Relaxed structures: Li5AgCl6

One point defect at a time was put into Li5AgCl6: Li vacancy (site 1 of 3); Li vacancy (site 3 of 3); Ag interstitial. The perfect cell has 24 atoms. Its lattice was held, and the atoms relaxed.

Li5AgCl6 (C2/m), relaxed in LDA (GPAW):
{"group": "C2/m", "cell": {"a": 18.652, "b": 3.569, "c": 6.213, "beta": 109.33}, "sites": [["Ag", "2b", 0, 0.5, 0], ["Cl", "4i", 0.0861, 0.5, 0.7415], ["Cl", "4i", 0.0915, 0, 0.2715], ["Cl", "4i", 0.2485, 0.5, 0.2443], ["Li", "2c", 0, 0, 0.5], ["Li", "4i", 0.1668, 0, 0.9989], ["Li", "4i", 0.1717, 0.5, 0.5076]]}

A neutral Li vacancy (site 1 of 3) in Li5AgCl6 (C2/m), 24-atom cell, relaxed in LDA (GPAW):
23
Lattice="0 0 7.1384 -0.0144 6.2127 -3.5692 -8.793 -3.1074 1.7846" pbc="T T T"
Li -5.768 4.159 -1.822
Cl -1.426 4.153 -1.745
Li -5.665 0.96 -0.017
Cl -1.503 1.237 -0.03
Cl -4.413 3.116 0.002
Li -0.029 3.151 -0.004
Ag -0.051 -0.007 1.741
Cl -1.423 4.137 1.727
Cl -4.441 0 1.822
Cl -7.278 1.994 1.804
Li -3.105 2.069 1.817
Li -5.765 4.172 1.831
Ag -0.057 6.196 1.827
Cl -7.353 -1.104 3.576
Li -2.981 -1.014 3.561
Li -5.698 1.032 3.587
Cl -1.614 1.186 3.551
Cl -4.467 3.086 3.573
Li -0.077 3.149 3.56
Cl -4.403 -0.022 5.315
Li -3.103 2.059 5.316
Cl -7.204 1.899 5.394
Cl -7.344 -1.085 7.152

A neutral Li vacancy (site 3 of 3) in Li5AgCl6 (C2/m), 24-atom cell, spin-polarized, relaxed in LDA (GPAW):
23
Lattice="0 0 7.1384 -0.0144 6.2127 -3.5692 -8.793 -3.1074 1.7846" pbc="T T T"
Li -5.893 4.131 -1.782
Cl -1.492 4.206 -1.745
Li -5.778 1.012 -0.021
Cl -1.624 1.194 0.014
Cl -4.418 3.128 0.006
Li -0.007 3.106 0
Cl -4.39 -0.023 1.778
Ag 0 0 1.785
Cl -7.183 1.911 1.771
Li -3.029 2.093 1.806
Cl -1.5 4.218 1.759
Cl -7.315 -1.101 3.529
Li -2.914 -1.026 3.566
Li -5.787 0.995 3.584
Cl -1.583 1.076 3.59
Cl -4.389 3.119 3.561
Li -2.921 5.152 3.582
Li -5.886 -2.047 5.341
Cl -7.224 2.029 5.333
Li -3.021 2.11 5.339
Cl -4.419 -0.013 5.362
Ag 0 0 5.354
Cl -7.308 -1.112 7.164

A neutral Ag interstitial in Li5AgCl6 (C2/m), 24-atom cell, relaxed in LDA (GPAW):
25
Lattice="0 0 7.1384 -0.0144 6.2127 -3.5692 -8.793 -3.1074 1.7846" pbc="T T T"
Cl -1.629 3.959 -1.646
Li -5.693 1.039 -0.015
Cl -1.826 1.277 -0.01
Li -0.036 3.014 -0.01
Cl -4.492 3.203 0.028
Li -2.949 5.165 0.006
Cl -1.58 3.962 1.639
Li -5.886 -2.075 1.799
Cl -4.391 -0.048 1.808
Cl -7.049 1.84 1.794
Li -3.133 2.12 1.759
Li -5.851 4.138 1.779
Cl -4.435 3.184 3.542
Cl -7.244 -0.912 3.553
Li -5.694 1.005 3.584
Cl -1.807 1.196 3.57
Ag -0.648 5.202 3.577
Ag -8.666 -2.967 3.984
Li -8.732 -0.365 5.342
Cl -4.356 -0.072 5.334
Cl -6.868 1.968 5.339
Li -3.167 2.113 5.376
Ag -8.671 -2.95 6.741
Cl -7.224 -0.911 7.141
Li -3.209 -0.988 7.158
